Orthorhombic Pt10CdIn from first principles

Pt10CdIn was built from Pt5In (Cmmm) by making a 1 + 1 superlattice of In and Cd (001) planes.

Structure relaxed by r2SCAN in the program VASP. Relaxed separately: PBEsol (VASP) and the machine-learned potential SevenNet-0.

Computing times, on virtual CPUs of a shared AMD EPYC server
Method | k-points | One run
r2SCAN (VASP) | 8×8×4 | not given
r2SCAN (GPAW) | 8×8×4 | 20 min on 8 CPUs
PBEsol (VASP) | 8×8×4 | not given
MS-PBEl (VASP) | 8×8×4 | not given
SevenNet-0 | n/a | under 1 s on 1 CPU
One run is the wall time to compute the 12-atom cell from scratch, at fixed geometry with those k-points, plus any analysis of its bands, orbitals and charges, which differs between methods.

The density of states is a broadened average over interpolated bands, and can be 20% or more from the value at the Fermi level itself. A review of the runs doubts the density of states, as the average over energy may be far from the value at the Fermi level itself, and can even change the other way.

data_Pt10CdIn
_symmetry_space_group_name_H-M 'Cmmm'
_symmetry_Int_Tables_number 65
_cell_length_a 4.015
_cell_length_b 12.046
_cell_length_c 7.885
_cell_angle_alpha 90
_cell_angle_beta 90
_cell_angle_gamma 90
loop_
_atom_site_label
_atom_site_fract_x
_atom_site_fract_y
_atom_site_fract_z
Cd1 0 0.5 0.5
In1 0 0.5 0
Pt1 0 0 0.2494
Pt2 0 0.3295 0.2496
Pt3 0 0.1658 0.5
Pt4 0 0.1644 0

At 0 K, SevenNet-0 finds no imaginary vibration in a supercell of 48 atoms.

Method | Formation energy (eV/atom) | Volume per atom (Å³) | Bulk modulus (GPa) | Density of states within 0.4 eV of E_F (states/eV per atom)
r2SCAN | −0.225 | 15.89 | n/a | 0.81
PBEsol | −0.183 | 15.56 | n/a | 0.86
SevenNet-0 | −0.144 | 16.40 | 204 | n/a

It has no band gap in r2SCAN, and the states at the Fermi level are mainly Pt d.